Mg4InGaNb2N8 (Pm)

Mg4InGaNb2N8 was modelled from Mg2InSbN4 (Pmn21) by replacing 50% of the In by Ga in an ordered pattern, then replacing Sb by Nb.

We optimised the atoms and lattice with plane-wave r2SCAN in our DFT code, keeping the symmetry. We then ran the hybrid HSE06 (our DFT code) on the result. For comparison we relaxed it with PBEsol (our DFT code).

Computing times, on virtual CPUs of a shared AMD EPYC server
Method | k-points | One run
r2SCAN (our DFT code) | 4×5×5 | 1.8 min on 1 CPU
PBEsol (our DFT code) | 4×5×5 | 60 s on 1 CPU
mBEEF (VASP) | 4×5×5 | not given
r2SCAN+D3(BJ)-ATM (our DFT code) | 4×5×5 | 61 s on 1 CPU
HSE06 (our DFT code) | 2×3×3 | 68 s on 1 CPU
DD-RSH-CAM (our DFT code) | 2×3×3 | 97 s on 1 CPU
HSE06+BSE (VASP) | 4×4×5 | not given
One run is the wall time to compute the 16-atom cell from scratch, at fixed geometry with those k-points, plus any analysis of its bands, orbitals and charges, which differs between methods. One run of DD-RSH-CAM (our DFT code) leaves out the run for its permittivity. The time of a method with +BSE in its name includes its semilocal bands and screening, but not the run whose gap it borrows.

Property | r2SCAN | HSE06 | PBEsol
Band gap (eV) | 3.23 | 3.98 | 2.75
Formation energy (eV/atom) | −0.972 | n/a | −0.841
Volume per atom (Å³) | 13.17 | n/a | 13.11
Mean static permittivity | 10.7 | n/a | 11.4
Bulk modulus (GPa) | n/a | n/a | 136
Harmonic-mean electron mass (m_e) | 1.331 | n/a | 1.455

In r2SCAN the gap is indirect; the valence edge is mainly N p. Excitons were added by the Bethe-Salpeter equation (HSE06+BSE, in VASP), on r2SCAN bands moved rigidly to the gap of HSE06. In tests, such excitons' binding energies lay 10 to 90% above those of published calculations. The ions are held still. In a polar crystal their screening weakens the real binding, at times severalfold if it is well under 1 eV. The equation's k-mesh and limited bands can put its refractive index 5% off, or 10% near the absorption edge. HSE06's gap is often 1 to 3 eV too narrow in a wide-gap crystal, and about 1 eV in a thin film, which puts the excitons too low by as much, and an index up to 15% too high. In HSE06+BSE, the lowest direct exciton's binding energy is 0.51 eV and the mean refractive index at 589 nm is 2.49. The binding energy counts from the smallest direct gap, and that exciton is dark or weak.

At 0 K, r2SCAN finds no imaginary vibration at the zone centre.

The crystal is monoclinic (Pm). Its primitive cell in extended XYZ format, in Å:
16
Lattice="6.7493 0 0 0 5.8849 0.0006 0 0.0005 5.3033" pbc="T T T"
N 0 3.808 4.605
N 3.375 2.059 2.171
N 0 2.068 1.946
N 3.375 3.997 4.591
N 1.566 0.996 4.732
N 1.686 4.813 2.095
N 5.183 0.996 4.732
N 5.063 4.813 2.095
Mg 1.639 4.894 5.28
Mg 1.649 0.969 2.634
Mg 5.11 4.894 5.28
Mg 5.1 0.969 2.634
Ga 0 3.914 2.646
In 3.375 1.963 5.299
Nb 0 1.993 0.003
Nb 3.375 3.939 2.664

Mg has 4 N at 2.06 to 2.12 Å; Nb has 4 N at 1.93 to 1.98 Å; In has 4 N at 2.13 to 2.18 Å.